Orthorhombic K3NiFeO4 from first principles

The starting structure is that of K3Ni2O4 (Cmcm), with the Ni on one of its sites replaced by Fe.

Method
VASP relaxed the atoms and the lattice in PBE+U, with PBE PAW potentials (O, K_sv, Fe_pv, Ni_pv), a 520 eV cutoff, Gaussian smearing of 0.05 eV, U = 5.3 eV on Fe d, U = 6.2 eV on Ni d and 5×5×2 k-points along the computed cell's own vectors. r2SCAN was run once at that geometry, with no U, from the same starting spins. The spins are collinear and spin–orbit coupling is left out, so no moment has an orbital part. An atom's moment is the part within a sphere round it, so the atoms' moments needn't add up to the cell's. In a test, such moments on V to Ni lay typically 0.2 to 0.4 μB from measured ordered moments. In a test, a search of spin orders like the one below ended with antiparallel spins for three in four known antiferromagnets, and with parallel ones for seven in eight ferromagnets.

Computing times, on virtual CPUs of a shared server
Method | k-points | Work | Runs | Total CPU time
PBE+U (VASP) | 5×5×2 | 1 cell of 18 atoms, relaxed | 15 | 19 h
r2SCAN (VASP) | 5×5×2 | 1 cell of 18 atoms, fixed geometry | 1 | 56 min
A total includes any relaxation, mostly from another method's geometry, and further runs for band edges, spin states, other properties or references, whose cells and meshes can differ.

The PBE+U formation energy is against the pure elements, each relaxed by the same method but with no U on Fe or Ni. It includes the fitted corrections of Wang et al. (2021) that the Materials Project uses: −0.687 eV for each O, −2.256 eV for each Fe and −2.541 eV for each Ni. In a test on known compounds, such values lay typically 0.05 eV per atom from measured enthalpies, and over 0.18 in one case of ten. It doesn't show whether the crystal is stable against other compounds.

Results
Property | Method and value
Net spin moment of the 18-atom cell | PBE+U gives 0.00 μB, r2SCAN gives 0.00 μB
Formation energy | PBE+U gives −1.482 eV/atom
Volume | PBE+U gives 16.97 Å³ per atom

In PBE+U the state given has antiparallel spins that cancel, and a gap at the computed k-points. Its spins started with sizes of 5 μB on Fe. The crystal was first relaxed from a start with parallel spins, and one other pattern of signs was then tried at that geometry. That lay 4 meV per atom of Fe below the first state, so it was relaxed in its turn and is the one given. The first had parallel spins, with a net moment of 6.00 μB for this cell. So small a difference leaves the true order open. The same was done from high starting moments on Ni, which ended 12 meV per atom higher, with up to 1.7 μB on Ni. The relaxation kept the symmetry of the atoms and their starting spins. Any distortions of under 0.02 Å were then averaged out.

Structure
The crystal is orthorhombic (Cmcm). Its 18-atom cell in POSCAR format:
K3NiFeO4
1.0
3.0883 -4.5821 0
3.0883 4.5821 0
0 0 10.7923
O K Fe Ni
8 6 2 2
Direct
0.3575 0.2357 0.6213
0.3575 0.2357 0.8787
0.7643 0.6425 0.6213
0.2357 0.3575 0.1213
0.6425 0.7643 0.3787
0.7643 0.6425 0.8787
0.2357 0.3575 0.3787
0.6425 0.7643 0.1213
0.8013 0.1987 0.25
0.1987 0.8013 0.75
0.8478 0.1522 0.5676
0.1522 0.8478 0.0676
0.1522 0.8478 0.4324
0.8478 0.1522 0.9324
0.5569 0.4431 0.75
0.4431 0.5569 0.25
0.5 0.5 0.5
0.5 0.5 0

Spin moments in μB, in the same order of atoms:
PBE+U: 0.00 0.00 0.00 0.00 0.00 0.00 0.00 0.00 0.00 0.00 0.00 0.00 0.00 0.00 2.99 −2.99 0.00 0.00
r2SCAN: 0.06 0.06 0.06 −0.06 −0.06 0.06 −0.06 −0.06 0.00 0.00 0.00 0.00 0.00 0.00 2.72 −2.72 0.00 0.00